Relaxed structures from a DFT study of interstitial B in MoS2 (P63/mmc)

They can include metastable forms and reference structures, such as a clean host or a free molecule. Learned potentials proposed many of the starting structures, and made any amorphous part.

A periodic cell (BMo38S76, charge -1), relaxed in r2SCAN+rVV10:
115
Lattice="-11.1062 -8.2442 0 1.5866 -13.7404 0 -3.1732 -5.4962 12.4361" pbc="T T T"
S -9.524 -18.299 1.503
S -6.316 -18.32 1.55
S -7.921 -15.523 1.538
S -1.62 -10.073 1.545
S -0.016 -7.278 1.538
S -7.926 -21.065 1.557
S -4.75 -15.56 1.583
S -1.591 -15.567 1.588
S -9.519 -12.791 1.578
S -6.343 -12.799 1.589
S -3.184 -12.816 1.585
S -0.011 -12.821 1.556
S -11.108 -10.069 1.579
S -7.93 -10.069 1.585
S -4.77 -10.071 1.587
S -6.341 -7.326 1.586
S -3.186 -7.315 1.581
S -4.75 -4.573 1.591
S -1.594 -4.556 1.585
Mo -9.521 -20.125 3.086
Mo -6.349 -20.14 3.121
Mo -7.918 -17.371 3.052
Mo -4.757 -17.395 3.132
Mo -9.521 -14.636 3.106
Mo -6.344 -14.638 3.127
Mo -3.172 -14.645 3.143
Mo -0.001 -14.643 3.127
Mo -11.108 -11.894 3.14
Mo -7.934 -11.894 3.145
Mo -4.76 -11.895 3.149
Mo -1.587 -11.894 3.119
Mo -6.35 -9.151 3.146
Mo -3.178 -9.15 3.13
Mo -9.521 -9.147 3.127
Mo -0.018 -9.125 3.052
Mo -4.763 -6.402 3.145
Mo -1.592 -6.393 3.126
Mo -3.174 -3.651 3.15
S -9.521 -18.229 4.542
S -7.947 -21.044 4.662
S -6.372 -18.301 4.663
S -3.18 -18.31 4.701
S -11.105 -15.57 4.653
S -7.938 -15.57 4.653
S -4.765 -15.564 4.691
S -1.58 -15.554 4.7
S -9.523 -12.825 4.689
S -6.348 -12.818 4.7
S -3.161 -12.808 4.695
S 0.01 -12.799 4.661
S -11.107 -10.057 4.692
S -7.943 -10.061 4.7
S -4.756 -10.062 4.701
S -1.564 -10.055 4.661
S -6.36 -7.313 4.696
S -3.169 -7.321 4.691
S -1.585 -4.574 4.698
S -9.524 -19.53 6.92
S -11.151 -17.371 7.842
S -7.887 -17.368 7.843
S -4.754 -17.397 7.843
S -9.516 -14.65 7.841
S -12.697 -14.643 7.836
S -6.334 -14.642 7.84
S -3.183 -9.159 7.842
S -4.779 -6.407 7.844
S -11.084 -22.861 7.927
S -6.412 -20.178 7.91
S -1.575 -17.385 7.853
S -3.148 -14.638 7.87
S -11.101 -11.885 7.872
S -7.939 -11.889 7.856
S -4.747 -11.896 7.853
S -1.522 -11.933 7.91
S -9.539 -9.12 7.929
S -6.371 -9.147 7.872
B -9.521 -20.498 8.314
Mo -9.518 -18.352 9.322
Mo -12.703 -18.313 9.405
Mo -6.335 -18.315 9.405
Mo -3.168 -18.314 9.398
Mo -11.113 -15.564 9.399
Mo -7.918 -15.561 9.399
Mo -4.752 -15.561 9.4
Mo -1.58 -15.579 9.439
Mo -12.691 -12.827 9.407
Mo -9.516 -12.832 9.409
Mo -6.345 -12.817 9.4
Mo -3.174 -12.806 9.43
Mo -7.937 -10.084 9.441
Mo -4.766 -10.065 9.407
Mo -6.348 -7.313 9.428
Mo -3.177 -7.319 9.392
Mo -9.517 -23.834 9.471
Mo -11.142 -21.118 9.576
Mo -7.896 -21.116 9.577
S -11.083 -17.416 10.92
S -7.952 -17.414 10.921
S -12.748 -20.1 11.024
S -9.519 -20.114 11.033
S -6.289 -20.101 11.027
S -4.751 -17.389 10.953
S -1.589 -17.422 10.966
S -12.696 -14.662 10.953
S -9.515 -14.669 10.957
S -6.341 -14.65 10.952
S -3.181 -14.648 10.97
S -11.102 -11.949 10.981
S -7.926 -11.928 10.969
S -4.776 -11.893 10.963
S -6.338 -9.15 10.974
S -3.179 -9.14 10.954
S -4.745 -6.399 10.957
S -11.114 -22.976 11.055
S -7.921 -22.974 11.058

A periodic cell (BMo38S76, charge -3), relaxed in r2SCAN+rVV10:
115
Lattice="-11.1062 -8.2442 0 1.5866 -13.7404 0 -3.1732 -5.4962 12.4361" pbc="T T T"
S -7.915 -21.081 1.523
S -9.52 -18.305 1.524
S -0.015 -12.838 1.524
S -6.331 -18.317 1.564
S -7.928 -15.553 1.578
S -4.76 -15.573 1.596
S -1.601 -15.595 1.577
S -9.515 -12.825 1.594
S -6.345 -12.825 1.602
S -3.193 -12.834 1.579
S -11.106 -10.097 1.56
S -7.914 -10.096 1.577
S -4.76 -10.084 1.592
S -1.6 -10.072 1.561
S -6.322 -7.339 1.574
S -3.173 -7.327 1.593
S -0.005 -7.309 1.575
S -4.753 -4.588 1.596
S -1.591 -4.587 1.595
Mo -9.518 -20.155 3.069
Mo -6.339 -20.164 3.097
Mo -7.937 -17.399 3.097
Mo -4.755 -17.407 3.142
Mo -9.519 -14.655 3.142
Mo -3.173 -14.661 3.144
Mo -0.007 -14.659 3.097
Mo -11.105 -11.916 3.141
Mo -1.589 -11.919 3.098
Mo -9.51 -9.164 3.095
Mo -6.343 -9.165 3.142
Mo -3.174 -9.161 3.14
Mo 0.006 -9.155 3.097
Mo -4.756 -6.416 3.15
Mo -1.588 -6.415 3.15
Mo -6.344 -14.657 3.152
Mo -7.932 -11.912 3.153
Mo -4.758 -11.91 3.153
Mo -3.172 -3.672 3.152
S -7.924 -21.076 4.618
S -9.517 -18.315 4.62
S -0.004 -12.834 4.621
S -6.365 -18.336 4.675
S -3.177 -18.326 4.709
S -11.101 -15.59 4.695
S -7.937 -15.589 4.696
S -4.758 -15.579 4.707
S -1.573 -15.567 4.695
S -9.522 -12.828 4.708
S -6.345 -12.825 4.715
S -3.155 -12.824 4.697
S -11.104 -10.057 4.675
S -7.943 -10.068 4.695
S -4.757 -10.076 4.707
S -1.564 -10.091 4.676
S -6.359 -7.329 4.695
S -3.17 -7.338 4.709
S -1.582 -4.583 4.709
S -9.52 -20.147 6.643
S -11.072 -22.809 7.941
S -7.966 -22.806 7.94
S -6.435 -20.153 7.941
S -11.052 -17.467 7.94
S -7.984 -17.46 7.939
S -4.778 -17.399 7.869
S -1.572 -17.374 7.854
S -12.681 -14.667 7.852
S -9.518 -14.68 7.873
S -6.351 -14.66 7.857
S -3.143 -14.628 7.874
S -11.099 -11.878 7.869
S -7.944 -11.883 7.857
S -4.742 -11.891 7.857
S -1.501 -11.909 7.94
S -3.159 -9.164 7.871
S -6.376 -9.133 7.876
S -4.784 -6.401 7.854
B -9.525 -20.141 8.368
Mo -3.166 -18.304 9.405
Mo -11.111 -15.577 9.44
Mo -7.923 -15.573 9.441
Mo -4.748 -15.554 9.412
Mo -1.569 -15.561 9.44
Mo -12.689 -12.824 9.405
Mo -9.518 -12.828 9.413
Mo -6.346 -12.813 9.402
Mo -3.167 -12.8 9.441
Mo -7.947 -10.067 9.443
Mo -4.77 -10.059 9.415
Mo -6.356 -7.306 9.442
Mo -3.181 -7.315 9.406
Mo -9.515 -23.813 9.465
Mo -12.699 -18.308 9.466
Mo -6.34 -18.305 9.464
Mo -11.112 -21.059 9.597
Mo -7.931 -21.06 9.598
Mo -9.518 -18.307 9.595
S -4.729 -17.376 10.974
S -1.578 -17.408 10.964
S -12.706 -14.645 10.964
S -9.517 -14.649 10.977
S -6.33 -14.633 10.965
S -3.169 -14.642 10.976
S -11.104 -11.933 10.975
S -7.93 -11.917 10.966
S -4.777 -11.889 10.966
S -6.349 -9.149 10.979
S -3.203 -9.13 10.977
S -4.75 -6.389 10.965
S -11.105 -22.951 11.053
S -7.927 -22.952 11.055
S -12.751 -20.112 11.055
S -6.29 -20.111 11.054
S -11.157 -17.362 11.054
S -7.878 -17.358 11.054
S -9.52 -20.141 11.156

A periodic cell (BMo38S76, charge -2, atomic moments summing to 0.8 μB), relaxed in r2SCAN+rVV10:
115
Lattice="-11.1062 -8.2442 0 1.5866 -13.7404 0 -3.1732 -5.4962 12.4361" pbc="T T T"
S -7.919 -21.077 1.533
S -9.523 -18.302 1.519
S -0.017 -12.834 1.533
S -6.325 -18.32 1.561
S -4.758 -15.572 1.598
S -1.604 -15.59 1.58
S -7.927 -15.542 1.568
S -9.518 -12.817 1.591
S -6.344 -12.818 1.601
S -3.192 -12.829 1.587
S -11.109 -10.094 1.561
S -7.917 -10.09 1.579
S -4.764 -10.08 1.596
S -1.612 -10.074 1.557
S -6.331 -7.336 1.583
S -3.181 -7.325 1.594
S -0.012 -7.298 1.564
S -4.756 -4.586 1.599
S -1.596 -4.579 1.593
Mo -6.346 -20.155 3.108
Mo -9.521 -20.149 3.069
Mo -7.925 -17.39 3.082
Mo -4.759 -17.406 3.144
Mo -9.522 -14.651 3.133
Mo -6.346 -14.651 3.148
Mo -3.173 -14.657 3.147
Mo -0.008 -14.661 3.1
Mo -11.109 -11.911 3.141
Mo -1.589 -11.91 3.108
Mo -9.515 -9.165 3.1
Mo -6.347 -9.162 3.147
Mo -3.176 -9.159 3.142
Mo -0.011 -9.144 3.081
Mo -1.591 -6.408 3.145
Mo -7.933 -11.907 3.152
Mo -4.76 -11.905 3.156
Mo -4.761 -6.413 3.153
Mo -3.176 -3.666 3.153
S -7.936 -21.077 4.624
S -9.522 -18.279 4.583
S 0.001 -12.833 4.626
S -6.371 -18.325 4.676
S -3.18 -18.322 4.711
S -11.106 -15.585 4.681
S -7.938 -15.586 4.682
S -4.761 -15.575 4.706
S -1.575 -15.564 4.697
S -9.525 -12.828 4.702
S -6.348 -12.824 4.713
S -3.157 -12.819 4.699
S -11.108 -10.062 4.676
S -7.947 -10.067 4.696
S -4.758 -10.072 4.709
S -1.565 -10.079 4.675
S -6.364 -7.325 4.698
S -3.172 -7.333 4.707
S -1.585 -4.58 4.707
S -9.518 -19.948 6.685
S -11.079 -22.821 7.947
S -7.958 -22.821 7.948
S -6.426 -20.16 7.939
S -11.076 -17.444 7.923
S -7.962 -17.441 7.923
S -4.775 -17.403 7.87
S -1.576 -17.38 7.859
S -12.684 -14.663 7.855
S -9.518 -14.673 7.872
S -6.351 -14.659 7.859
S -3.148 -14.634 7.878
S -11.101 -11.88 7.875
S -7.943 -11.887 7.862
S -4.743 -11.896 7.863
S -1.509 -11.915 7.939
S -3.162 -9.165 7.871
S -6.372 -9.139 7.88
S -4.782 -6.406 7.859
B -9.524 -20.245 8.361
Mo -3.169 -18.31 9.409
Mo -11.111 -15.574 9.437
Mo -7.926 -15.572 9.438
Mo -4.753 -15.559 9.415
Mo -1.576 -15.567 9.445
Mo -12.69 -12.826 9.411
Mo -9.519 -12.828 9.417
Mo -6.347 -12.817 9.407
Mo -3.169 -12.806 9.444
Mo -7.941 -10.073 9.447
Mo -4.768 -10.064 9.418
Mo -6.354 -7.312 9.444
Mo -3.179 -7.319 9.409
Mo -9.517 -23.82 9.471
Mo -12.699 -18.313 9.459
Mo -9.519 -18.325 9.542
Mo -6.341 -18.314 9.459
Mo -11.125 -21.067 9.6
Mo -7.916 -21.067 9.6
S -11.134 -17.375 11.033
S -7.902 -17.373 11.033
S -4.737 -17.381 10.976
S -1.583 -17.413 10.969
S -9.518 -14.653 10.978
S -12.704 -14.649 10.967
S -6.335 -14.639 10.968
S -3.176 -14.647 10.979
S -11.105 -11.938 10.982
S -7.929 -11.921 10.972
S -4.777 -11.894 10.97
S -6.344 -9.153 10.984
S -3.195 -9.135 10.977
S -4.748 -6.394 10.969
S -11.109 -22.958 11.056
S -7.925 -22.957 11.058
S -12.753 -20.11 11.057
S -9.519 -20.137 11.138
S -6.287 -20.112 11.057

A periodic cell (BMo38S76, atomic moments summing to 0.8 μB), relaxed in r2SCAN+rVV10:
115
Lattice="-11.1062 -8.2442 0 1.5866 -13.7404 0 -3.1732 -5.4962 12.4361" pbc="T T T"
S -9.525 -18.296 1.505
S -7.92 -15.519 1.541
S -1.626 -10.071 1.547
S -0.018 -7.274 1.541
S -7.928 -21.065 1.567
S -6.313 -18.317 1.554
S -4.749 -15.558 1.589
S -1.589 -15.565 1.599
S -9.521 -12.789 1.586
S -6.345 -12.797 1.596
S -3.187 -12.816 1.592
S -0.012 -12.821 1.566
S -11.109 -10.068 1.59
S -7.933 -10.067 1.596
S -4.774 -10.069 1.595
S -6.341 -7.326 1.593
S -3.188 -7.313 1.587
S -4.75 -4.571 1.599
S -1.594 -4.553 1.593
Mo -9.523 -20.121 3.091
Mo -6.348 -20.137 3.126
Mo -7.916 -17.366 3.054
Mo -4.756 -17.393 3.139
Mo -9.523 -14.637 3.112
Mo -6.343 -14.636 3.133
Mo 0.001 -14.642 3.14
Mo -1.591 -11.89 3.124
Mo -9.525 -9.147 3.14
Mo -3.181 -9.148 3.136
Mo -0.024 -9.121 3.053
Mo -1.594 -6.392 3.132
Mo -3.172 -14.642 3.152
Mo -11.109 -11.894 3.15
Mo -7.935 -11.894 3.154
Mo -4.762 -11.894 3.156
Mo -6.351 -9.149 3.155
Mo -4.763 -6.401 3.153
Mo -3.174 -3.65 3.159
S -9.524 -18.219 4.535
S -7.947 -21.037 4.669
S -6.372 -18.297 4.666
S -3.181 -18.309 4.71
S -11.107 -15.569 4.657
S -7.938 -15.57 4.658
S -4.766 -15.562 4.699
S -1.581 -15.552 4.71
S -9.523 -12.827 4.696
S -6.349 -12.818 4.707
S -3.162 -12.806 4.702
S 0.007 -12.791 4.668
S -11.108 -10.058 4.704
S -7.944 -10.06 4.709
S -4.757 -10.061 4.708
S -1.567 -10.051 4.664
S -6.361 -7.311 4.703
S -3.17 -7.32 4.697
S -1.586 -4.574 4.707
S -9.518 -19.515 6.945
S -11.162 -17.37 7.836
S -7.877 -17.369 7.835
S -4.753 -17.405 7.84
S -12.696 -14.641 7.837
S -9.518 -14.642 7.83
S -6.338 -14.644 7.838
S -4.752 -11.902 7.849
S -3.184 -9.163 7.84
S -4.772 -6.413 7.844
S -11.089 -22.876 7.915
S -6.391 -20.186 7.906
S -1.579 -17.39 7.853
S -3.158 -14.649 7.864
S -11.105 -11.88 7.87
S -7.938 -11.891 7.853
S -1.544 -11.941 7.904
S -6.363 -9.154 7.867
S -9.537 -9.134 7.916
B -9.521 -20.524 8.268
Mo -9.519 -18.353 9.315
Mo -12.704 -18.32 9.401
Mo -6.337 -18.322 9.402
Mo -3.169 -18.321 9.399
Mo -11.105 -15.561 9.391
Mo -7.931 -15.56 9.39
Mo -4.758 -15.571 9.398
Mo -1.587 -15.582 9.435
Mo -12.693 -12.825 9.406
Mo -9.517 -12.827 9.405
Mo -6.348 -12.82 9.398
Mo -3.181 -12.818 9.426
Mo -7.934 -10.085 9.436
Mo -4.764 -10.072 9.405
Mo -6.341 -7.323 9.426
Mo -3.174 -7.325 9.392
Mo -9.518 -23.825 9.469
Mo -11.138 -21.128 9.555
Mo -7.902 -21.129 9.556
S -11.081 -17.418 10.913
S -7.956 -17.417 10.913
S -6.348 -14.655 10.948
S -12.743 -20.117 11.015
S -9.52 -20.124 11.017
S -6.297 -20.118 11.018
S -4.755 -17.398 10.953
S -1.592 -17.423 10.968
S -12.691 -14.664 10.95
S -9.517 -14.665 10.953
S -3.19 -14.656 10.969
S -11.104 -11.943 10.979
S -7.927 -11.928 10.968
S -4.777 -11.9 10.962
S -6.335 -9.157 10.974
S -3.176 -9.148 10.954
S -4.742 -6.406 10.959
S -11.122 -22.966 11.052
S -7.916 -22.965 11.055

A periodic cell (BMo38S76, charge +2, atomic moments summing to 0.8 μB), relaxed in r2SCAN+rVV10:
115
Lattice="-11.1062 -8.2442 0 1.5866 -13.7404 0 -3.1732 -5.4962 12.4361" pbc="T T T"
B -7.932 -6.412 0.755
S -7.917 -21.058 1.391
S -6.346 -18.341 1.392
S -6.363 -7.318 1.395
S -9.565 -18.294 1.491
S -7.944 -15.576 1.516
S -4.746 -15.574 1.516
S -1.568 -15.556 1.519
S -9.523 -12.837 1.52
S -6.343 -12.846 1.518
S -3.174 -12.824 1.521
S -0.005 -12.81 1.516
S -11.098 -10.079 1.516
S -7.931 -10.126 1.491
S -4.769 -10.087 1.517
S -1.609 -10.068 1.519
S -3.174 -7.317 1.517
S -0.013 -7.318 1.52
S -4.717 -4.553 1.492
S -1.575 -4.573 1.519
Mo -9.515 -20.114 3.048
Mo -7.962 -17.427 3.048
Mo -4.731 -17.425 3.048
Mo -9.485 -9.171 3.048
Mo -6.38 -9.174 3.049
Mo -4.767 -6.375 3.05
Mo -6.346 -20.151 3.117
Mo -9.526 -14.662 3.076
Mo -6.345 -14.679 3.069
Mo -3.164 -14.655 3.074
Mo 0.019 -14.641 3.07
Mo -11.099 -11.907 3.076
Mo -7.932 -11.926 3.07
Mo -4.764 -11.916 3.074
Mo -1.593 -11.9 3.074
Mo -3.195 -9.15 3.07
Mo -0.018 -9.151 3.071
Mo -1.591 -6.402 3.077
Mo -3.158 -3.651 3.071
S -7.938 -21.07 4.613
S -9.525 -18.317 4.621
S -6.346 -18.314 4.613
S -3.169 -18.314 4.621
S -11.116 -15.57 4.635
S -7.938 -15.601 4.62
S -4.75 -15.598 4.619
S -1.568 -15.559 4.63
S -9.518 -12.831 4.635
S -6.346 -12.846 4.629
S -3.174 -12.824 4.633
S 0.018 -12.801 4.619
S -11.078 -10.064 4.62
S -7.932 -10.082 4.621
S -4.789 -10.072 4.619
S -1.607 -10.066 4.629
S -6.342 -7.33 4.615
S -3.197 -7.309 4.621
S -1.581 -4.571 4.636
S -6.35 -20.154 7.748
S -7.934 -17.399 7.749
S -4.755 -17.406 7.748
S -4.763 -11.91 7.746
S -1.581 -11.908 7.746
S -3.175 -9.155 7.746
S -11.092 -22.908 7.773
S -9.518 -20.152 7.753
S -11.105 -17.393 7.752
S -1.572 -17.41 7.774
S -6.347 -14.655 7.752
S -3.164 -14.661 7.75
S -12.691 -14.639 7.773
S -9.52 -14.64 7.774
S -11.105 -11.907 7.811
S -7.947 -11.914 7.774
S -9.531 -9.168 7.774
S -6.356 -9.164 7.751
S -4.759 -6.41 7.752
Mo -11.106 -21.062 9.311
Mo -7.932 -21.063 9.313
Mo -12.693 -18.318 9.3
Mo -9.519 -18.317 9.305
Mo -6.346 -18.32 9.301
Mo -3.176 -18.322 9.312
Mo -11.106 -15.571 9.32
Mo -7.928 -15.574 9.312
Mo -4.757 -15.573 9.303
Mo -1.585 -15.571 9.319
Mo -6.341 -12.826 9.311
Mo -3.171 -12.823 9.3
Mo -7.933 -10.076 9.32
Mo -4.76 -10.077 9.3
Mo -6.349 -7.328 9.304
Mo -3.177 -7.329 9.311
Mo -9.519 -23.806 9.352
Mo -12.7 -12.828 9.352
Mo -9.511 -12.828 9.353
S -11.122 -22.878 10.882
S -7.915 -22.88 10.883
S -12.697 -20.145 10.857
S -9.519 -20.142 10.864
S -6.342 -20.145 10.859
S -11.108 -17.41 10.861
S -7.929 -17.409 10.859
S -4.765 -17.403 10.858
S -1.611 -17.398 10.882
S -12.702 -14.68 10.882
S -9.51 -14.68 10.882
S -6.337 -14.66 10.863
S -3.178 -14.65 10.859
S -11.105 -11.906 10.923
S -7.906 -11.904 10.883
S -4.751 -11.907 10.857
S -6.338 -9.157 10.86
S -3.176 -9.166 10.856
S -4.767 -6.416 10.863

A periodic cell (BMo18S36, charge +1), relaxed in r2SCAN+rVV10:
55
Lattice="9.5196 0 0 4.7598 8.2442 0 0 0 12.4361" pbc="T T T"
S 1.589 0.908 1.505
S 4.76 0.906 1.498
S 7.931 0.907 1.505
S 3.176 3.658 1.507
S 6.343 3.658 1.506
S 9.52 3.65 1.508
S 4.76 6.402 1.503
S 7.935 6.401 1.506
S 11.103 6.401 1.506
Mo 3.179 1.825 3.052
Mo 6.334 1.824 3.052
Mo 9.516 1.817 3.059
Mo 4.757 4.57 3.063
Mo 7.929 4.564 3.061
Mo 11.103 4.564 3.061
Mo 6.345 7.309 3.055
Mo 9.516 7.316 3.058
Mo 12.688 7.309 3.054
S 1.611 0.903 4.587
S 4.761 0.906 4.612
S 7.911 0.902 4.589
S 3.175 3.657 4.616
S 6.345 3.656 4.616
S 9.52 3.652 4.617
S 4.76 6.404 4.614
S 7.936 6.399 4.613
S 11.105 6.4 4.612
S 9.535 1.076 7.118
S 3.178 1.81 7.747
S 6.336 1.804 7.747
S 4.752 4.52 7.777
S 7.952 4.557 7.835
S 11.076 4.553 7.846
S 6.395 7.162 7.774
S 12.638 7.168 7.78
S 9.517 7.271 7.806
B 9.501 2.417 8.099
Mo 1.562 0.853 9.225
Mo 7.964 0.854 9.226
Mo 4.759 0.888 9.309
Mo 3.173 3.627 9.344
Mo 6.347 3.627 9.34
Mo 4.759 6.348 9.334
Mo 7.929 6.383 9.386
Mo 11.11 6.384 9.388
Mo 9.513 3.795 9.524
S 3.127 1.764 10.835
S 6.384 1.766 10.832
S 9.516 1.767 10.837
S 4.758 4.526 10.899
S 6.314 7.335 10.873
S 9.514 7.341 10.918
S 12.726 7.338 10.878
S 7.822 4.591 10.994
S 11.203 4.589 10.994

A periodic cell (BMo38S76, charge +2, atomic moments summing to 0.7 μB), relaxed in r2SCAN+rVV10:
115
Lattice="-11.1062 -8.2442 0 1.5866 -13.7404 0 -3.1732 -5.4962 12.4361" pbc="T T T"
B -0.461 -8.893 0.474
S -1.649 -10.037 1.345
S -0.062 -7.293 1.342
S -7.921 -21.083 1.543
S -9.435 -18.364 1.488
S -6.327 -18.316 1.544
S -7.891 -15.56 1.511
S -4.756 -15.565 1.546
S -1.597 -15.569 1.54
S 0.016 -12.854 1.509
S -9.504 -12.803 1.522
S -6.339 -12.807 1.535
S -3.181 -12.833 1.52
S -11.103 -10.079 1.542
S -7.939 -10.064 1.546
S -4.798 -10.059 1.52
S -6.37 -7.313 1.545
S -3.239 -7.284 1.49
S -4.779 -4.556 1.546
S -1.609 -4.546 1.52
Mo -9.496 -14.66 3.04
Mo -1.568 -11.912 3.04
Mo 0.014 -9.163 2.977
Mo -3.183 -9.115 3.027
Mo -1.622 -6.417 3.026
Mo -9.523 -20.16 3.071
Mo -6.355 -20.143 3.108
Mo -7.924 -17.389 3.072
Mo -4.763 -17.388 3.11
Mo -0.003 -14.66 3.089
Mo -6.338 -14.639 3.091
Mo -3.174 -14.645 3.095
Mo -11.108 -11.92 3.081
Mo -7.928 -11.898 3.093
Mo -4.747 -11.886 3.079
Mo -9.523 -9.163 3.106
Mo -6.355 -9.146 3.099
Mo -4.778 -6.395 3.091
Mo -3.182 -3.656 3.096
S -11.108 -15.596 4.542
S -1.564 -10.052 4.543
S -9.546 -18.3 4.594
S -7.945 -15.556 4.632
S -9.516 -12.852 4.628
S -6.331 -12.802 4.646
S -3.145 -12.794 4.629
S -0.013 -12.811 4.631
S -11.116 -10.093 4.649
S -4.733 -10.049 4.627
S -3.164 -7.325 4.618
S -1.59 -4.606 4.625
S -7.953 -21.062 4.654
S -6.363 -18.301 4.658
S -3.176 -18.311 4.662
S -1.589 -15.565 4.656
S -4.76 -15.549 4.662
S -7.934 -10.075 4.661
S -6.352 -7.317 4.662
S -11.142 -22.926 7.84
S -9.546 -20.175 7.793
S -6.357 -20.155 7.783
S -11.119 -17.421 7.782
S -7.939 -17.417 7.788
S -4.763 -17.386 7.834
S -1.595 -17.38 7.84
S -12.703 -14.655 7.785
S -9.524 -14.669 7.778
S -6.33 -14.679 7.824
S -11.12 -11.916 7.794
S -7.929 -11.926 7.785
S -4.744 -11.93 7.823
S -1.614 -11.934 7.833
S -9.536 -9.176 7.784
S -6.348 -9.166 7.778
S -3.176 -9.17 7.788
S -4.764 -6.398 7.794
S -3.18 -14.665 7.93
Mo -7.942 -21.082 9.337
Mo -9.531 -18.333 9.34
Mo -11.115 -15.583 9.333
Mo -7.95 -15.585 9.348
Mo -9.525 -12.837 9.337
Mo -7.937 -10.085 9.332
Mo -4.769 -10.074 9.348
Mo -6.356 -7.333 9.335
Mo -3.18 -7.333 9.341
Mo -9.52 -23.831 9.361
Mo -11.116 -21.083 9.377
Mo -12.699 -18.323 9.355
Mo -6.36 -18.334 9.355
Mo -3.179 -18.325 9.377
Mo -4.796 -15.588 9.438
Mo -1.574 -15.593 9.448
Mo -12.695 -12.838 9.362
Mo -6.354 -12.833 9.362
Mo -3.188 -12.804 9.436
S -11.065 -22.904 10.947
S -7.923 -22.909 10.896
S -9.513 -20.158 10.903
S -6.359 -20.174 10.894
S -12.675 -20.123 10.939
S -4.789 -17.453 10.939
S -1.576 -17.457 10.948
S -11.106 -17.404 10.895
S -7.955 -17.421 10.901
S -12.693 -14.68 10.898
S -9.539 -14.667 10.892
S -6.413 -14.654 10.931
S -11.096 -11.929 10.907
S -7.95 -11.91 10.896
S -4.805 -11.87 10.929
S -6.361 -9.157 10.891
S -3.181 -9.155 10.902
S -4.769 -6.435 10.903
S -3.225 -14.636 11.069

A periodic cell (BMo18S36, charge +1), relaxed in r2SCAN+rVV10:
55
Lattice="9.5196 0 0 4.7598 8.2442 0 0 0 12.4361" pbc="T T T"
S 1.588 0.917 1.514
S 4.768 0.915 1.527
S 7.928 0.915 1.527
S 3.176 3.67 1.527
S 6.349 3.665 1.533
S 9.52 3.672 1.527
S 4.757 6.408 1.528
S 7.94 6.409 1.528
S 11.108 6.414 1.532
Mo 3.172 1.83 3.069
Mo 6.342 1.831 3.086
Mo 9.512 1.831 3.067
Mo 4.756 4.574 3.087
Mo 7.928 4.577 3.087
Mo 11.102 4.577 3.083
Mo 6.342 7.321 3.069
Mo 9.516 7.325 3.084
Mo 12.688 7.324 3.084
S 1.588 0.917 4.589
S 4.76 0.918 4.635
S 7.938 0.918 4.635
S 3.174 3.661 4.636
S 6.349 3.665 4.642
S 9.523 3.662 4.635
S 4.765 6.415 4.635
S 7.933 6.416 4.636
S 11.108 6.412 4.637
B 1.583 0.916 7.334
S 3.17 1.832 7.677
S 9.517 1.839 7.662
S 6.347 7.328 7.679
S 6.343 1.819 7.793
S 4.748 4.582 7.793
S 7.939 4.585 7.79
S 11.103 4.601 7.765
S 9.536 7.317 7.766
S 12.671 7.318 7.773
Mo 4.758 0.883 9.343
Mo 7.942 0.892 9.338
Mo 3.141 3.683 9.344
Mo 6.355 3.668 9.325
Mo 9.555 3.682 9.345
Mo 4.741 6.432 9.34
Mo 7.963 6.436 9.346
Mo 11.108 6.414 9.337
Mo 1.582 0.909 9.476
S 3.197 1.847 10.926
S 6.343 1.827 10.885
S 9.492 1.85 10.928
S 4.752 4.579 10.884
S 7.943 4.585 10.885
S 11.106 4.585 10.906
S 6.347 7.289 10.933
S 9.521 7.327 10.906
S 12.693 7.329 10.9

A periodic cell (BMo18S36, charge +3), relaxed in HSE06:
55
Lattice="9.5196 0 0 4.7598 8.2442 0 0 0 12.4361" pbc="T T T"
B 12.725 7.352 0.592
S 7.957 0.924 1.375
S 4.773 6.435 1.379
S 11.156 6.444 1.391
S 1.638 0.95 1.464
S 4.766 0.953 1.462
S 3.205 3.657 1.461
S 6.37 3.683 1.477
S 9.555 3.683 1.487
S 7.962 6.44 1.489
Mo 3.197 1.848 3.008
Mo 6.35 1.829 2.99
Mo 9.565 1.829 2.986
Mo 4.756 4.588 2.991
Mo 7.956 4.596 3.01
Mo 11.163 4.591 2.989
Mo 12.721 7.348 3.035
Mo 6.363 7.373 2.986
Mo 9.555 7.375 2.989
S 1.605 0.931 4.55
S 7.962 0.938 4.529
S 6.357 3.673 4.534
S 9.567 3.675 4.53
S 4.789 6.432 4.53
S 11.14 6.435 4.532
S 7.963 6.453 4.53
S 4.795 0.934 4.553
S 3.203 3.689 4.555
S 3.201 1.845 7.856
S 6.394 1.839 7.875
S 9.525 1.834 7.874
S 4.791 4.612 7.876
S 7.959 4.591 7.856
S 11.133 4.614 7.877
S 6.352 7.326 7.875
S 9.567 7.328 7.877
S 12.72 7.34 7.957
Mo 1.615 0.93 9.391
Mo 4.795 0.931 9.395
Mo 3.206 3.683 9.396
Mo 6.379 3.681 9.398
Mo 9.551 3.68 9.398
Mo 7.964 6.428 9.398
Mo 7.962 0.955 9.456
Mo 4.809 6.414 9.457
Mo 11.121 6.418 9.458
S 3.2 1.843 10.916
S 6.348 1.867 10.943
S 9.571 1.864 10.937
S 4.794 4.558 10.944
S 7.961 4.592 10.927
S 11.127 4.56 10.938
S 6.404 7.35 10.936
S 9.517 7.35 10.936
S 12.724 7.345 11.043
